Relaxed structures: GeSiC2

A uniaxial stress strained GeSiC2 along [1-100]. Positive strain is tensile. Indices refer to the conventional cell of the ordered crystal (P-6m2). The atoms and the rest of the lattice relaxed, so that the only stress is the imposed one.

GeSiC2 (P-6m2), relaxed in PBE+D3(BJ) (Quantum ESPRESSO):
{"group": "P-6m2", "cell": {"a": 3.161, "c": 6.671}, "sites": [["C", "1b", 0, 0, 0.5], ["C", "1c", "1/3", "2/3", 0], ["Ge", "1a", 0, 0, 0], ["Si", "1f", "2/3", "1/3", 0.5]]}

GeSiC2 (P-6m2), relaxed in PBE+D3 (VASP):
{"group": "P-6m2", "cell": {"a": 3.166, "c": 7.194}, "sites": [["C", "1b", 0, 0, 0.5], ["C", "1c", "1/3", "2/3", 0], ["Ge", "1a", 0, 0, 0], ["Si", "1f", "2/3", "1/3", 0.5]]}

GeSiC2 (P-6m2), relaxed in r2SCAN+D3(BJ) (GPAW):
{"group": "P-6m2", "cell": {"a": 3.156, "c": 6.956}, "sites": [["C", "1b", 0, 0, 0.5], ["C", "1c", "1/3", "2/3", 0], ["Ge", "1a", 0, 0, 0], ["Si", "1f", "2/3", "1/3", 0.5]]}

GeSiC2 (P-6m2), -1% uniaxial strain along [1-100], relaxed in PBE+D3(BJ) (Quantum ESPRESSO):
{"group": "Amm2", "cell": {"a": 6.67, "b": 3.172, "c": 5.421}, "sites": [["C", "2a", 0, 0, 0.3394], ["C", "2b", 0.5, 0, 0.9955], ["Ge", "2a", 0, 0, 0.0044], ["Si", "2b", 0.5, 0, 0.6607]]}

GeSiC2 (P-6m2), -2% uniaxial strain along [1-100], relaxed in PBE+D3(BJ) (Quantum ESPRESSO):
{"group": "Amm2", "cell": {"a": 6.661, "b": 3.185, "c": 5.366}, "sites": [["C", "2a", 0, 0, 0.3473], ["C", "2b", 0.5, 0, 0.9893], ["Ge", "2a", 0, 0, 0.0104], ["Si", "2b", 0.5, 0, 0.6529]]}

GeSiC2 (P-6m2), -2% uniaxial strain along [1-100], relaxed in PBE+D3 (VASP):
{"group": "Amm2", "cell": {"a": 7.189, "b": 3.188, "c": 5.374}, "sites": [["C", "2a", 0, 0, 0.3491], ["C", "2b", 0.5, 0, 0.9874], ["Ge", "2a", 0, 0, 0.0123], ["Si", "2b", 0.5, 0, 0.6512]]}

GeSiC2 (P-6m2), -2% uniaxial strain along [1-100], relaxed in r2SCAN+D3(BJ) (GPAW):
{"group": "Amm2", "cell": {"a": 6.949, "b": 3.178, "c": 5.356}, "sites": [["C", "2a", 0, 0, 0.3454], ["C", "2b", 0.5, 0, 0.9911], ["Ge", "2a", 0, 0, 0.0085], ["Si", "2b", 0.5, 0, 0.655]]}

GeSiC2 (P-6m2), -3% uniaxial strain along [1-100], relaxed in PBE+D3(BJ) (Quantum ESPRESSO) (doubtful):
{"group": "Amm2", "cell": {"a": 6.66, "b": 3.199, "c": 5.311}, "sites": [["C", "2a", 0, 0, 0.3623], ["C", "2b", 0.5, 0, 0.9764], ["Ge", "2a", 0, 0, 0.0233], ["Si", "2b", 0.5, 0, 0.638]]}

GeSiC2 (P-6m2), -3% uniaxial strain along [1-100], relaxed in PBE+D3 (VASP):
{"group": "Amm2", "cell": {"a": 7.176, "b": 3.201, "c": 5.319}, "sites": [["C", "2a", 0, 0, 0.3629], ["C", "2b", 0.5, 0, 0.9754], ["Ge", "2a", 0, 0, 0.0242], ["Si", "2b", 0.5, 0, 0.6375]]}

GeSiC2 (P-6m2), -3% uniaxial strain along [1-100], relaxed in r2SCAN+D3(BJ) (GPAW):
{"group": "Amm2", "cell": {"a": 6.939, "b": 3.191, "c": 5.302}, "sites": [["C", "2a", 0, 0, 0.3549], ["C", "2b", 0.5, 0, 0.9835], ["Ge", "2a", 0, 0, 0.0159], ["Si", "2b", 0.5, 0, 0.6457]]}

GeSiC2 (P-6m2), -3% uniaxial strain along [1-100], other dimensions held, relaxed in PBE+D3(BJ) (Quantum ESPRESSO):
{"group": "Amm2", "cell": {"a": 6.673, "b": 3.161, "c": 5.311}, "sites": [["C", "2a", 0, 0, 0.3493], ["C", "2b", 0.5, 0, 0.9879], ["Ge", "2a", 0, 0, 0.0118], ["Si", "2b", 0.5, 0, 0.651]]}

GeSiC2 (P-6m2), -3% uniaxial strain along [1-100], other dimensions held, relaxed in PBE+D3 (VASP):
{"group": "Amm2", "cell": {"a": 7.195, "b": 3.166, "c": 5.319}, "sites": [["C", "2a", 0, 0, 0.3505], ["C", "2b", 0.5, 0, 0.9866], ["Ge", "2a", 0, 0, 0.0131], ["Si", "2b", 0.5, 0, 0.6499]]}

GeSiC2 (P-6m2), -3% uniaxial strain along [1-100], other dimensions held, relaxed in r2SCAN+D3(BJ) (GPAW):
{"group": "Amm2", "cell": {"a": 6.954, "b": 3.156, "c": 5.302}, "sites": [["C", "2a", 0, 0, 0.346], ["C", "2b", 0.5, 0, 0.991], ["Ge", "2a", 0, 0, 0.0085], ["Si", "2b", 0.5, 0, 0.6544]]}
